Relaxed structures from a DFT study of Sb on Te's site in ZnTe (F-43m)

They can include metastable forms and reference structures, such as a clean host or a free molecule. Learned potentials proposed many of the starting structures, and made any amorphous part.

A periodic cell (SbTe26Zn27, net moment 1 μB), relaxed in DD-RSH-CAM:
54
Lattice="9.1221 0 -9.1221 0 9.1221 -9.1221 9.1221 9.1221 0" pbc="T T T"
Zn 9.138 9.136 -18.24
Sb 10.639 10.579 -16.733
Te 13.694 13.69 -16.718
Te 16.717 16.707 -16.733
Zn 9.117 6.087 -15.204
Zn 12.139 9.141 -15.221
Zn 15.197 12.158 -15.195
Te 10.643 7.583 -13.68
Te 7.631 10.638 -13.719
Te 13.687 10.622 -13.684
Te 10.653 13.692 -13.674
Te 16.721 13.677 -13.689
Te 13.687 16.727 -13.682
Zn 9.135 9.122 -12.167
Zn 15.204 9.134 -12.168
Zn 12.175 12.157 -12.174
Zn 18.23 12.16 -12.163
Zn 15.204 15.201 -12.168
Te 10.625 4.576 -10.667
Te 7.592 7.609 -10.654
Te 16.715 10.626 -10.655
Te 13.682 13.677 -10.651
Te 10.641 16.704 -10.655
Te 13.685 7.598 -10.647
Te 4.527 10.64 -10.615
Te 10.646 10.641 -10.646
Te 7.605 13.668 -10.644
Zn 12.107 3.107 -9.084
Zn 3.046 6.086 -9.13
Zn 9.117 6.102 -9.131
Zn 6.079 9.124 -9.111
Zn 12.167 9.126 -9.126
Zn 9.131 12.164 -9.117
Zn 15.208 12.16 -9.141
Te 7.586 4.571 -7.622
Te 4.564 7.587 -7.602
Te 10.643 7.602 -7.606
Te 7.603 10.641 -7.602
Te 13.684 10.641 -7.608
Te 10.644 13.684 -7.604
Zn 9.167 3.103 -6.132
Zn 6.081 6.094 -6.079
Zn 12.167 6.094 -6.082
Zn 9.123 9.127 -6.082
Zn 15.205 9.118 -6.098
Zn 12.159 12.164 -6.089
Te 4.562 4.548 -4.567
Te 7.602 7.597 -4.565
Te 10.641 10.642 -4.565
Zn 6.082 3.05 -3.042
Zn 3.05 6.094 -3.046
Zn 9.117 6.089 -3.044
Zn 12.151 9.12 -3.042
Zn 6.083 6.089 -0.01

A periodic cell (SbTe26Zn27, charge -1), relaxed in DD-RSH-CAM:
54
Lattice="9.1221 0 -9.1221 0 9.1221 -9.1221 9.1221 9.1221 0" pbc="T T T"
Zn 9.188 9.185 -18.181
Zn 12.114 12.118 -18.195
Zn 15.207 15.214 -18.226
Sb 10.649 10.661 -16.72
Te 13.682 13.68 -16.745
Te 16.727 16.726 -16.735
Zn 12.107 9.179 -15.262
Zn 9.167 12.112 -15.253
Zn 9.116 6.104 -15.195
Zn 6.098 9.121 -15.198
Zn 15.18 12.169 -15.201
Zn 12.165 15.186 -15.204
Te 10.654 7.604 -13.684
Te 13.676 10.62 -13.692
Te 7.596 10.651 -13.678
Te 10.622 13.678 -13.691
Te 16.725 13.67 -13.687
Te 13.679 16.715 -13.689
Zn 6.083 6.08 -12.165
Zn 12.149 6.093 -12.161
Zn 9.119 9.123 -12.177
Zn 15.208 9.155 -12.163
Zn 6.081 12.162 -12.16
Zn 12.166 12.17 -12.189
Zn 9.146 15.213 -12.163
Zn 9.121 3.049 -12.14
Zn 3.05 9.121 -12.147
Te 10.66 4.561 -10.641
Te 7.603 7.595 -10.642
Te 13.691 7.601 -10.648
Te 10.642 10.64 -10.649
Te 16.734 10.622 -10.635
Te 4.564 10.651 -10.646
Te 7.601 13.69 -10.646
Te 13.681 13.671 -10.645
Te 10.633 16.727 -10.64
Zn 6.106 3.049 -9.127
Zn 3.051 6.104 -9.13
Zn 9.122 6.068 -9.124
Zn 6.069 9.123 -9.128
Zn 12.17 9.129 -9.125
Zn 9.123 12.174 -9.123
Te 7.603 4.561 -7.586
Te 4.562 7.604 -7.594
Te 10.643 7.596 -7.604
Te 7.597 10.64 -7.604
Te 13.691 10.643 -7.6
Te 10.644 13.691 -7.602
Zn 3.044 3.052 -6.078
Zn 6.084 6.093 -6.097
Zn 9.122 9.127 -6.078
Te 4.564 4.569 -4.559
Te 7.6 7.6 -4.556
Te 10.646 10.64 -4.555

A periodic cell (SbTe26Zn27, net moment 1 μB), relaxed in DD-RSH-CAM:
54
Lattice="9.1221 0 -9.1221 0 9.1221 -9.1221 9.1221 9.1221 0" pbc="T T T"
Zn 9.134 9.147 -18.21
Sb 10.658 10.617 -16.74
Te 13.706 13.701 -16.71
Te 16.719 16.704 -16.729
Zn 9.115 6.086 -15.197
Zn 12.119 9.149 -15.2
Zn 15.197 12.156 -15.191
Te 10.643 7.575 -13.672
Te 7.631 10.629 -13.714
Te 13.693 10.619 -13.68
Te 10.675 13.687 -13.676
Te 16.719 13.675 -13.681
Te 13.688 16.744 -13.67
Zn 6.083 6.081 -12.165
Zn 9.141 9.117 -12.162
Zn 12.186 12.144 -12.164
Zn 6.081 12.152 -12.158
Zn 18.231 12.157 -12.159
Zn 9.129 15.208 -12.16
Te 10.623 4.584 -10.67
Te 16.724 10.621 -10.651
Te 7.604 13.665 -10.654
Te 7.582 7.623 -10.649
Te 13.693 7.591 -10.647
Te 10.642 10.642 -10.639
Te 4.518 10.664 -10.602
Te 13.685 13.679 -10.645
Te 10.636 16.717 -10.64
Zn 12.101 3.14 -9.068
Zn 3.046 6.092 -9.125
Zn 9.12 6.114 -9.14
Zn 6.062 9.135 -9.108
Zn 12.17 9.123 -9.128
Zn 15.204 12.144 -9.145
Zn 9.127 12.169 -9.115
Te 7.595 4.565 -7.636
Te 4.554 7.598 -7.592
Te 10.642 7.609 -7.602
Te 7.602 10.644 -7.602
Te 13.679 10.641 -7.603
Te 10.643 13.686 -7.601
Zn 3.037 3.047 -6.084
Zn 9.115 3.136 -6.071
Zn 6.081 6.089 -6.084
Zn 12.181 6.109 -6.081
Zn 9.121 9.131 -6.078
Zn 15.206 9.115 -6.102
Te 4.576 4.543 -4.562
Te 7.606 7.588 -4.563
Te 10.643 10.643 -4.561
Zn 3.031 0.01 -3.024
Zn 3.056 6.085 -3.046
Zn 6.088 9.13 -3.042
Zn 6.092 6.084 -0.007

A periodic cell (SbTe26Zn27, charge +1), relaxed in DD-RSH-CAM:
54
Lattice="9.1221 0 -9.1221 0 9.1221 -9.1221 9.1221 9.1221 0" pbc="T T T"
Sb 10.646 10.541 -16.727
Te 13.696 13.694 -16.691
Te 16.723 16.702 -16.735
Zn 12.16 9.135 -15.192
Zn 15.207 12.151 -15.186
Te 7.671 10.637 -13.752
Te 10.654 7.571 -13.674
Te 13.692 10.619 -13.675
Te 10.682 13.697 -13.668
Te 16.72 13.684 -13.684
Te 13.701 16.761 -13.668
Zn 6.082 6.089 -12.164
Zn 9.153 9.129 -12.167
Zn 6.085 12.163 -12.161
Zn 12.186 12.151 -12.159
Zn 18.224 12.153 -12.169
Te 10.604 4.578 -10.662
Te 7.58 7.641 -10.66
Te 16.719 10.621 -10.651
Te 10.634 16.697 -10.65
Te 13.69 7.585 -10.644
Te 4.491 10.642 -10.574
Te 10.654 10.636 -10.643
Te 7.603 13.644 -10.643
Te 13.687 13.685 -10.644
Zn 12.101 3.188 -9.071
Zn 3.042 6.083 -9.121
Zn 9.106 6.134 -9.139
Zn 6.074 9.134 -9.091
Zn 12.168 9.119 -9.125
Zn 9.137 12.153 -9.111
Zn 15.202 12.151 -9.143
Te 7.592 4.571 -7.64
Te 4.566 7.578 -7.59
Te 10.643 7.597 -7.604
Te 7.604 10.638 -7.594
Te 13.684 10.638 -7.612
Te 10.644 13.68 -7.602
Zn 9.178 3.185 -6.127
Zn 0.002 6.083 -6.083
Zn 6.08 6.084 -6.061
Zn 12.181 6.129 -6.068
Zn 9.123 9.12 -6.08
Zn 15.211 9.129 -6.112
Zn 12.153 12.153 -6.093
Te 4.566 4.52 -4.561
Te 7.603 7.584 -4.56
Te 10.634 10.638 -4.562
Zn 3.067 6.083 -3.044
Zn 9.105 6.083 -3.036
Zn 6.086 9.124 -3.041
Zn 12.136 9.131 -3.035
Zn 0.003 0.011 -0.009
Zn 6.091 6.083 -0.018
